Relaxed structures: IrSn2

In IrSn2, one Sn atom in 16 was replaced by Mn, Co or Ag. All runs used one cell of 24 atoms, in which the atoms and the lattice relaxed.

IrSn2 (Fm-3m), relaxed in HSE12 (our DFT code):
{"group": "Fm-3m", "cell": {"a": 6.327}, "sites": [["Ir", "4a", 0, 0, 0], ["Sn", "8c", 0.25, 0.25, 0.25]]}

Mn substituting for Sn in IrSn2 (Fm-3m), 1 in 16, spin-polarized, relaxed in r2SCAN (our DFT code):
{"group": "F-43m", "cell": {"a": 12.685}, "sites": [["Ir", "16e", 0.1247, 0.1247, 0.6247], ["Ir", "16e", 0.1252, 0.1252, 0.1252], ["Mn", "4a", 0, 0, 0], ["Sn", "4b", 0, 0, 0.5], ["Sn", "4c", 0.25, 0.25, 0.25], ["Sn", "4d", 0.25, 0.25, 0.75], ["Sn", "24f", 0, 0, 0.245], ["Sn", "24g", 0.0003, 0.25, 0.75]]}

Mn substituting for Sn in IrSn2 (Fm-3m), 1 in 16, spin-polarized, relaxed in PBEsol (our DFT code):
{"group": "F-43m", "cell": {"a": 12.628}, "sites": [["Ir", "16e", 0.1236, 0.1236, 0.1236], ["Ir", "16e", 0.1244, 0.1244, 0.6244], ["Mn", "4a", 0, 0, 0], ["Sn", "4b", 0, 0, 0.5], ["Sn", "4c", 0.25, 0.25, 0.25], ["Sn", "4d", 0.25, 0.25, 0.75], ["Sn", "24f", 0, 0, 0.245], ["Sn", "24g", 0.0001, 0.25, 0.25]]}

Mn substituting for Sn in IrSn2 (Fm-3m), 1 in 16, spin-polarized, relaxed in r2SCAN+rVV10 (our DFT code):
{"group": "F-43m", "cell": {"a": 12.636}, "sites": [["Ir", "16e", 0.1246, 0.1246, 0.6246], ["Ir", "16e", 0.1251, 0.1251, 0.1251], ["Mn", "4a", 0, 0, 0], ["Sn", "4b", 0, 0, 0.5], ["Sn", "4c", 0.25, 0.25, 0.25], ["Sn", "4d", 0.25, 0.25, 0.75], ["Sn", "24f", 0, 0, 0.2451], ["Sn", "24g", 0.0003, 0.25, 0.75]]}

Mn substituting for Sn in IrSn2 (Fm-3m), 1 in 16, spin-polarized, relaxed in HSE06 (our DFT code):
{"group": "F-43m", "cell": {"a": 12.654}, "sites": [["Ir", "16e", 0.1248, 0.1248, 0.6248], ["Ir", "16e", 0.1264, 0.1264, 0.1264], ["Mn", "4a", 0, 0, 0], ["Sn", "4b", 0, 0, 0.5], ["Sn", "4c", 0.25, 0.25, 0.25], ["Sn", "4d", 0.25, 0.25, 0.75], ["Sn", "24f", 0, 0, 0.2454], ["Sn", "24g", 0.0005, 0.25, 0.75]]}

Mn substituting for Sn in IrSn2 (Fm-3m), 1 in 16, spin-polarized, relaxed in HSE12 (our DFT code):
{"group": "F-43m", "cell": {"a": 12.624}, "sites": [["Ir", "16e", 0.1248, 0.1248, 0.6248], ["Ir", "16e", 0.1267, 0.1267, 0.1267], ["Mn", "4a", 0, 0, 0], ["Sn", "4b", 0, 0, 0.5], ["Sn", "4c", 0.25, 0.25, 0.25], ["Sn", "4d", 0.25, 0.25, 0.75], ["Sn", "24f", 0, 0, 0.2457], ["Sn", "24g", 0.0006, 0.25, 0.75]]}

Co substituting for Sn in IrSn2 (Fm-3m), 1 in 16, spin-polarized, relaxed in r2SCAN (our DFT code):
{"group": "F-43m", "cell": {"a": 12.658}, "sites": [["Co", "4a", 0, 0, 0], ["Ir", "16e", 0.1232, 0.1232, 0.1232], ["Ir", "16e", 0.1243, 0.1243, 0.6243], ["Sn", "4b", 0, 0, 0.5], ["Sn", "4c", 0.25, 0.25, 0.25], ["Sn", "4d", 0.25, 0.25, 0.75], ["Sn", "24f", 0, 0, 0.2451], ["Sn", "24g", 0, 0.25, 0.75]]}

Co substituting for Sn in IrSn2 (Fm-3m), 1 in 16, spin-polarized, relaxed in PBEsol (our DFT code):
{"group": "F-43m", "cell": {"a": 12.606}, "sites": [["Co", "4a", 0, 0, 0], ["Ir", "16e", 0.122, 0.122, 0.122], ["Ir", "16e", 0.1243, 0.1243, 0.6243], ["Sn", "4b", 0, 0, 0.5], ["Sn", "4c", 0.25, 0.25, 0.25], ["Sn", "4d", 0.25, 0.25, 0.75], ["Sn", "24f", 0, 0, 0.2444], ["Sn", "24g", 0.0006, 0.25, 0.25]]}

Co substituting for Sn in IrSn2 (Fm-3m), 1 in 16, spin-polarized, relaxed in r2SCAN+rVV10 (our DFT code):
{"group": "F-43m", "cell": {"a": 12.61}, "sites": [["Co", "4a", 0, 0, 0], ["Ir", "16e", 0.1232, 0.1232, 0.1232], ["Ir", "16e", 0.1243, 0.1243, 0.6243], ["Sn", "4b", 0, 0, 0.5], ["Sn", "4c", 0.25, 0.25, 0.25], ["Sn", "4d", 0.25, 0.25, 0.75], ["Sn", "24f", 0, 0, 0.2452], ["Sn", "24g", 0, 0.25, 0.25]]}

Co substituting for Sn in IrSn2 (Fm-3m), 1 in 16, spin-polarized, relaxed in HSE06 (our DFT code):
{"group": "F-43m", "cell": {"a": 12.623}, "sites": [["Co", "4a", 0, 0, 0], ["Ir", "16e", 0.1245, 0.1245, 0.6245], ["Ir", "16e", 0.1246, 0.1246, 0.1246], ["Sn", "4b", 0, 0, 0.5], ["Sn", "4c", 0.25, 0.25, 0.25], ["Sn", "4d", 0.25, 0.25, 0.75], ["Sn", "24f", 0, 0, 0.2454], ["Sn", "24g", 0.0003, 0.25, 0.75]]}

Co substituting for Sn in IrSn2 (Fm-3m), 1 in 16, spin-polarized, relaxed in HSE12 (our DFT code):
{"group": "F-43m", "cell": {"a": 12.593}, "sites": [["Co", "4a", 0, 0, 0], ["Ir", "16e", 0.1245, 0.1245, 0.6245], ["Ir", "16e", 0.125, 0.125, 0.125], ["Sn", "4b", 0, 0, 0.5], ["Sn", "4c", 0.25, 0.25, 0.25], ["Sn", "4d", 0.25, 0.25, 0.75], ["Sn", "24f", 0, 0, 0.2455], ["Sn", "24g", 0.0003, 0.25, 0.75]]}

Ag substituting for Sn in IrSn2 (Fm-3m), 1 in 16, relaxed in r2SCAN (our DFT code):
{"group": "F-43m", "cell": {"a": 12.712}, "sites": [["Ag", "4a", 0, 0, 0], ["Ir", "16e", 0.1251, 0.1251, 0.6251], ["Ir", "16e", 0.129, 0.129, 0.129], ["Sn", "4b", 0, 0, 0.5], ["Sn", "4c", 0.25, 0.25, 0.25], ["Sn", "4d", 0.25, 0.25, 0.75], ["Sn", "24f", 0, 0, 0.2444], ["Sn", "24g", 0.0007, 0.25, 0.75]]}

Ag substituting for Sn in IrSn2 (Fm-3m), 1 in 16, relaxed in PBEsol (our DFT code):
{"group": "F-43m", "cell": {"a": 12.666}, "sites": [["Ag", "4a", 0, 0, 0], ["Ir", "16e", 0.125, 0.125, 0.625], ["Ir", "16e", 0.1287, 0.1287, 0.1287], ["Sn", "4b", 0, 0, 0.5], ["Sn", "4c", 0.25, 0.25, 0.25], ["Sn", "4d", 0.25, 0.25, 0.75], ["Sn", "24f", 0, 0, 0.244], ["Sn", "24g", 0.0007, 0.25, 0.75]]}

Ag substituting for Sn in IrSn2 (Fm-3m), 1 in 16, relaxed in vdW-DF3-opt2 (Quantum ESPRESSO):
{"group": "F-43m", "cell": {"a": 12.754}, "sites": [["Ag", "4a", 0, 0, 0], ["Ir", "16e", 0.125, 0.125, 0.625], ["Ir", "16e", 0.129, 0.129, 0.129], ["Sn", "4b", 0, 0, 0.5], ["Sn", "4c", 0.25, 0.25, 0.25], ["Sn", "4d", 0.25, 0.25, 0.75], ["Sn", "24f", 0, 0, 0.2437], ["Sn", "24g", 0.0008, 0.25, 0.75]]}

Ag substituting for Sn in IrSn2 (Fm-3m), 1 in 16, relaxed in r2SCAN+rVV10 (our DFT code):
{"group": "F-43m", "cell": {"a": 12.663}, "sites": [["Ag", "4a", 0, 0, 0], ["Ir", "16e", 0.1251, 0.1251, 0.6251], ["Ir", "16e", 0.1288, 0.1288, 0.1288], ["Sn", "4b", 0, 0, 0.5], ["Sn", "4c", 0.25, 0.25, 0.25], ["Sn", "4d", 0.25, 0.25, 0.75], ["Sn", "24f", 0, 0, 0.2444], ["Sn", "24g", 0.0008, 0.25, 0.75]]}

Ag substituting for Sn in IrSn2 (Fm-3m), 1 in 16, relaxed in HSE06 (our DFT code):
{"group": "F-43m", "cell": {"a": 12.671}, "sites": [["Ag", "4a", 0, 0, 0], ["Ir", "16e", 0.1252, 0.1252, 0.6252], ["Ir", "16e", 0.1292, 0.1292, 0.1292], ["Sn", "4b", 0, 0, 0.5], ["Sn", "4c", 0.25, 0.25, 0.25], ["Sn", "4d", 0.25, 0.25, 0.75], ["Sn", "24f", 0, 0, 0.2446], ["Sn", "24g", 0.0008, 0.25, 0.75]]}

Ag substituting for Sn in IrSn2 (Fm-3m), 1 in 16, relaxed in HSE12 (our DFT code):
{"group": "F-43m", "cell": {"a": 12.638}, "sites": [["Ag", "4a", 0, 0, 0], ["Ir", "16e", 0.1251, 0.1251, 0.6251], ["Ir", "16e", 0.1291, 0.1291, 0.1291], ["Sn", "4b", 0, 0, 0.5], ["Sn", "4c", 0.25, 0.25, 0.25], ["Sn", "4d", 0.25, 0.25, 0.75], ["Sn", "24f", 0, 0, 0.2449], ["Sn", "24g", 0.0008, 0.25, 0.75]]}
